Relaxed structures: LuAgSn

Films of LuAgSn were cut with (10-10) or (11-20) faces. Each has the bulk's composition, and bare surfaces. The in-plane lattice was held at the bulk's, and all atoms relaxed.

LuAgSn (P63mc), relaxed in r2SCAN:
{"group": "P6_3mc", "cell": {"a": 4.655, "c": 7.286}, "sites": [["Ag", "2b", "1/3", "2/3", 0.1778], ["Lu", "2a", 0, 0, 0.4998], ["Sn", "2b", "1/3", "2/3", 0.7785]]}

LuAgSn (P63mc), relaxed in PBEsol:
{"group": "P6_3mc", "cell": {"a": 4.624, "c": 7.148}, "sites": [["Ag", "2b", "1/3", "2/3", 0.1814], ["Lu", "2a", 0, 0, 0.4985], ["Sn", "2b", "1/3", "2/3", 0.7762]]}

The (10-10) surface of LuAgSn (P63mc), 8.0 Å film, relaxed in r2SCAN:
12
Lattice="4.6547 0 0 0 7.286 0 0 0 19.6742" pbc="T T F"
Ag 0 2.541 6.441
Sn 0 5.379 6.444
Lu 2.327 7.119 7.738
Lu 2.327 3.75 7.858
Sn 0 1.507 9.026
Ag 0 5.844 9.24
Ag 2.327 2.201 10.434
Sn 2.327 5.15 10.648
Lu 0 0.107 11.817
Lu 0 3.476 11.937
Sn 2.327 1.736 13.231
Ag 2.327 6.184 13.233

The (10-10) surface of LuAgSn (P63mc), 8.0 Å film, relaxed in PBEsol:
12
Lattice="4.624 0 0 0 7.1481 0 0 0 19.6742" pbc="T T F"
Sn 0 5.274 6.449
Ag 0 2.401 6.477
Lu 2.312 7.052 7.72
Lu 2.312 3.667 7.833
Sn 0 1.512 9.09
Ag 0 5.74 9.221
Ag 2.312 2.166 10.454
Sn 2.312 5.086 10.584
Lu 0 0.093 11.842
Lu 0 3.478 11.954
Sn 2.312 1.7 13.225
Ag 2.312 5.975 13.197

The (11-20) surface of LuAgSn (P63mc), 9.2 Å film, relaxed in r2SCAN:
24
Lattice="7.286 0 0 0 8.0622 0 0 0 19.936" pbc="T T F"
Sn 1.663 1.557 6.312
Sn 5.306 6.505 6.312
Ag 6.054 1.152 6.416
Ag 2.412 6.91 6.416
Lu 7.212 3.994 6.706
Lu 3.569 4.068 6.706
Lu 0.066 0.039 8.671
Sn 5.23 2.663 8.748
Sn 1.587 5.399 8.748
Lu 3.709 8.024 8.671
Ag 2.272 2.655 8.897
Ag 5.915 5.407 8.897
Ag 5.915 1.376 11.039
Ag 2.272 6.686 11.039
Sn 1.587 1.368 11.188
Sn 5.23 6.694 11.188
Lu 3.709 3.992 11.265
Lu 0.066 4.07 11.265
Lu 3.569 0.037 13.23
Lu 7.212 8.025 13.23
Ag 2.412 2.879 13.52
Ag 6.054 5.183 13.52
Sn 5.306 2.474 13.624
Sn 1.663 5.588 13.624

The (11-20) surface of LuAgSn (P63mc), 9.2 Å film, relaxed in PBEsol:
24
Lattice="7.1481 0 0 0 8.009 0 0 0 19.936" pbc="T T F"
Sn 1.639 1.51 6.336
Sn 5.213 6.499 6.336
Ag 5.888 1.201 6.469
Ag 2.314 6.808 6.469
Lu 3.541 4.018 6.683
Lu 7.115 3.991 6.683
Lu 0.059 0.023 8.685
Lu 3.633 7.986 8.685
Sn 5.154 2.661 8.782
Sn 1.58 5.348 8.782
Ag 2.217 2.645 8.881
Ag 5.791 5.364 8.881
Ag 5.791 1.36 11.055
Ag 2.217 6.649 11.055
Sn 1.58 1.343 11.154
Sn 5.154 6.666 11.154
Lu 0.059 4.027 11.251
Lu 3.633 3.982 11.251
Lu 3.541 0.013 13.253
Lu 7.115 7.996 13.253
Ag 2.314 2.803 13.467
Ag 5.888 5.206 13.467
Sn 5.213 2.494 13.6
Sn 1.639 5.515 13.6
